Relaxed structures: Co2AlSi2

In Co2AlSi2, one Al atom in 6 was replaced by Fe, Ni or Ga. All runs used one cell of 30 atoms, in which the atoms and the lattice relaxed.

Co2AlSi2 (P-3m1), relaxed in PBE (VASP):
{"group": "P-3m1", "cell": {"a": 3.929, "c": 4.628}, "sites": [["Al", "1a", 0, 0, 0], ["Co", "2d", "1/3", "2/3", 0.1625], ["Si", "2d", "1/3", "2/3", 0.652]]}

Fe substituting for Al in Co2AlSi2 (P-3m1), 1 in 6, spin-polarized, relaxed in PBE (VASP):
{"group": "P-31m", "cell": {"a": 6.795, "c": 9.261}, "sites": [["Al", "1b", 0, 0, 0.5], ["Al", "2c", "1/3", "2/3", 0], ["Al", "2d", "1/3", "2/3", 0.5], ["Co", "6k", 0, 0.3301, 0.0815], ["Co", "6k", 0, 0.3321, 0.5815], ["Fe", "1a", 0, 0, 0], ["Si", "6k", 0, 0.3305, 0.8267], ["Si", "6k", 0, 0.3371, 0.3261]]}

Ni substituting for Al in Co2AlSi2 (P-3m1), 1 in 6, relaxed in PBE (VASP):
{"group": "P-31m", "cell": {"a": 6.794, "c": 9.239}, "sites": [["Al", "1b", 0, 0, 0.5], ["Al", "2c", "1/3", "2/3", 0], ["Al", "2d", "1/3", "2/3", 0.5], ["Co", "6k", 0, 0.3318, 0.5816], ["Co", "6k", 0, 0.3328, 0.081], ["Ni", "1a", 0, 0, 0], ["Si", "6k", 0, 0.3249, 0.828], ["Si", "6k", 0, 0.3387, 0.3255]]}

Ga substituting for Al in Co2AlSi2 (P-3m1), 1 in 6, relaxed in PBE (VASP):
{"group": "P-31m", "cell": {"a": 6.809, "c": 9.262}, "sites": [["Al", "1b", 0, 0, 0.5], ["Al", "2c", "1/3", "2/3", 0], ["Al", "2d", "1/3", "2/3", 0.5], ["Co", "6k", 0, 0.3329, 0.0814], ["Co", "6k", 0, 0.3332, 0.5811], ["Ga", "1a", 0, 0, 0], ["Si", "6k", 0, 0.3324, 0.3263], ["Si", "6k", 0, 0.3378, 0.8252]]}
